Computed properties of Sc2In3AlN6 (P3m1)

The starting structure is that of ScN (Fm-3m), with 1/2 of the Sc replaced by In and 1/6 of the Sc replaced by Al in one ordered arrangement.

Method
PBEsol: plane-wave DFT (Quantum ESPRESSO), gave the structure
PET-MAD-S 1.6: machine-learned potential, relaxed for itself

Computing times, on virtual CPUs of a shared server
Method | k-points | One run
PBEsol (Quantum ESPRESSO) | 9×9×2 | 2.4 min on 8 CPUs
MS2 (VASP) | 9×9×2 | not given
PET-MAD-S 1.6 | n/a | under 1 s on 1 CPU
One run is the wall time to compute the 12-atom cell from scratch, at fixed geometry with those k-points, plus any analysis of its bands, orbitals and charges, which differs between methods.

Structure
The crystal is trigonal (P3m1). Its primitive cell in POSCAR format:
Sc2In3AlN6
1.0
1.5906 2.7549 0
-3.1811 0 0
0 0 15.5538
N Al Sc In
6 1 2 3
Direct
0.3333 0.6667 0.0982
0 0 0.2393
0.6667 0.3333 0.4183
0.3333 0.6667 0.581
0 0 0.7437
0.6667 0.3333 0.9197
0.6667 0.3333 0.1686
0 0 0.498
0.6667 0.3333 0.664
0 0 0.0074
0.3333 0.6667 0.33
0.3333 0.6667 0.8318

Sc has 6 N at 2.22 to 2.25 Å; Al has 6 N at 2.14 Å; In has 6 N at 2.29 to 2.32 Å.

Properties
Formation energy (eV/atom): PBEsol gives −0.790, PET-MAD-S 1.6 gives −0.890
Bulk modulus (GPa): PET-MAD-S 1.6 gives 206

Stability
At 0 K, PET-MAD-S 1.6 finds no imaginary vibration in a supercell of 48 atoms.